Relaxed structures: AlBN2

In AlBN2, one N atom in 16 was replaced by C, O or Si. All runs used one cell of 32 atoms, in which the atoms and the lattice relaxed.

C substituting for N in AlBN2 (P-4m2), 1 in 16, spin-polarized, relaxed in PBEsol (Quantum ESPRESSO):
{"group": "Fmm2", "cell": {"a": 11.111, "b": 11.249, "c": 8.333}, "sites": [["Al", "8d", 0.1233, 0, 0.8839], ["Al", "8d", 0.1265, 0, 0.3761], ["Al", "16e", 0.125, 0.2483, 0.874], ["B", "8c", 0, 0.1256, 0.1277], ["B", "8c", 0, 0.1278, 0.6218], ["B", "16e", 0.2491, 0.1266, 0.6245], ["C", "4a", 0, 0, 0.7187], ["N", "4a", 0, 0, 0.2311], ["N", "8b", 0.25, 0.25, 0.2289], ["N", "8c", 0, 0.2483, 0.2285], ["N", "8d", 0.246, 0, 0.7297], ["N", "16e", 0.1253, 0.1257, 0.0236], ["N", "16e", 0.1273, 0.1269, 0.5172]]}

O substituting for N in AlBN2 (P-4m2), 1 in 16, spin-polarized, relaxed in PBEsol (Quantum ESPRESSO):
32
Lattice="3.9544 4.1063 3.9145 4.0618 4.1449 -4.0618 -4.0219 4.0676 4.0219" pbc="T T T"
O 4.704 5.139 -2.739
Al 2.053 4.117 -2.006
B 3.906 6.188 -1.942
N 4.999 7.041 -1.092
N 2.945 5.378 -0.98
N 1.031 7.074 -1.013
Al 3.97 4.117 -0.088
B 5.998 6.195 -0.11
Al 4.017 8.242 -0.072
Al 7.956 8.241 -0.121
Al 0.011 4.077 -0.005
B 1.996 6.19 -0.031
N 1.019 5.307 0.946
N 4.972 5.324 0.897
N 2.978 7.074 0.933
N -1.005 2.896 1.027
B 0.043 6.141 1.921
B 3.981 6.171 1.908
B 4.011 10.278 1.898
Al 1.97 4.077 1.954
Al 1.978 8.202 1.984
N -0.925 5.302 2.89
N 2.985 5.301 2.926
N 4.976 7.012 2.886
N 2.993 9.407 2.894
N 1.014 6.998 2.973
B -1.67 6.412 3.635
B 1.967 6.157 3.942
N 2.946 11.104 4.865
N 0.96 5.285 4.969
N -1.029 6.973 4.965
Al 1.929 8.203 5.924

Si substituting for N in AlBN2 (P-4m2), 1 in 16, relaxed in PBEsol (Quantum ESPRESSO):
32
Lattice="3.8361 4.2337 3.852 4.1454 4.1841 -4.1076 -4.2369 4.3204 4.1583" pbc="T T T"
B 3.82 6.467 -1.923
N 4.995 7.292 -1.078
N 2.953 5.488 -1.002
N 1.047 7.066 -1.04
Al 4.013 4.236 -0.157
B 5.877 6.324 -0.153
Al 3.909 8.45 -0.071
B 1.975 6.277 -0.011
Al -0.003 7.95 0.049
Si 0.617 1.5 0.632
N 4.973 5.484 0.783
N 2.95 7.157 0.945
N 0.933 5.444 1.052
Al 5.965 8.515 1.712
B 4.064 6.34 1.802
Al 1.805 8.308 1.879
B 3.821 10.543 1.876
Al 2.005 4.259 2.016
B -0.163 6.338 2.06
N 4.91 7.357 2.717
N 2.73 9.68 2.81
N 3.435 5.287 2.924
N -1.139 5.547 3.023
N 0.759 7.261 3.017
Al 3.771 8.481 3.845
B -2.023 6.562 3.934
B 1.41 6.67 4.267
N 2.597 7.395 4.933
N 2.63 11.412 4.948
N 0.683 5.547 4.995
N -1.211 7.378 5.063
Al 1.579 8.567 6.011
